Relaxed structures: NiCu2Si

In NiCu2Si, a fraction x of the Ni atoms was replaced by Pd. Every composition used one cell of 16 atoms with 4 of these sites, and the atoms and the lattice relaxed.

NiCu2Si (Fmmm), relaxed in r2SCAN (VASP):
{"group": "Fmmm", "cell": {"a": 4.866, "b": 4.869, "c": 7.528}, "sites": [["Cu", "8f", 0.25, 0.25, 0.25], ["Ni", "4a", 0, 0, 0], ["Si", "4b", 0, 0, 0.5]]}

NiCu2Si (Fmmm), relaxed in PBEsol (VASP):
{"group": "Fmmm", "cell": {"a": 4.855, "b": 4.859, "c": 7.516}, "sites": [["Cu", "8f", 0.25, 0.25, 0.25], ["Ni", "4a", 0, 0, 0], ["Si", "4b", 0, 0, 0.5]]}

Ni3PdCu8Si4 (Immm), relaxed in PBEsol (VASP):
{"group": "Immm", "cell": {"a": 4.905, "b": 7.607, "c": 9.807}, "sites": [["Cu", "16o", 0.2487, 0.2413, 0.3736], ["Ni", "2c", 0, 0, 0.5], ["Ni", "4j", 0, 0.5, 0.26], ["Pd", "2a", 0, 0, 0], ["Si", "2b", 0, 0.5, 0.5], ["Si", "2d", 0, 0.5, 0], ["Si", "4i", 0, 0, 0.2561]]}

NiPdCu4Si2 (Cmmm), relaxed in r2SCAN (VASP):
{"group": "Cmmm", "cell": {"a": 4.972, "b": 7.673, "c": 4.983}, "sites": [["Cu", "8m", 0.25, 0.25, 0.2432], ["Ni", "2a", 0, 0, 0], ["Pd", "2c", 0, 0.5, 0.5], ["Si", "2b", 0, 0.5, 0], ["Si", "2d", 0, 0, 0.5]]}

NiPdCu4Si2 (Cmmm), relaxed in PBEsol (VASP):
{"group": "Cmmm", "cell": {"a": 4.952, "b": 7.663, "c": 4.962}, "sites": [["Cu", "8m", 0.25, 0.25, 0.2437], ["Ni", "2a", 0, 0, 0], ["Pd", "2c", 0, 0.5, 0.5], ["Si", "2b", 0, 0.5, 0], ["Si", "2d", 0, 0, 0.5]]}

NiPd3Cu8Si4 (Immm), unstable to distortion according to a learned potential, relaxed in PBEsol (VASP):
{"group": "Immm", "cell": {"a": 4.987, "b": 7.762, "c": 9.988}, "sites": [["Cu", "16o", 0.2484, 0.2408, 0.3767], ["Ni", "2c", 0, 0, 0.5], ["Pd", "2a", 0, 0, 0], ["Pd", "4j", 0, 0.5, 0.2594], ["Si", "2b", 0, 0.5, 0.5], ["Si", "2d", 0, 0.5, 0], ["Si", "4i", 0, 0, 0.2582]]}

PdCu2Si (Fmmm), relaxed in r2SCAN (VASP):
{"group": "Fmmm", "cell": {"a": 5.056, "b": 5.06, "c": 7.842}, "sites": [["Cu", "8f", 0.25, 0.25, 0.25], ["Pd", "4a", 0, 0, 0], ["Si", "4b", 0, 0, 0.5]]}

PdCu2Si (Fmmm), relaxed in PBEsol (VASP):
{"group": "Fmmm", "cell": {"a": 5.028, "b": 5.031, "c": 7.832}, "sites": [["Cu", "8f", 0.25, 0.25, 0.25], ["Pd", "4a", 0, 0, 0], ["Si", "4b", 0, 0, 0.5]]}
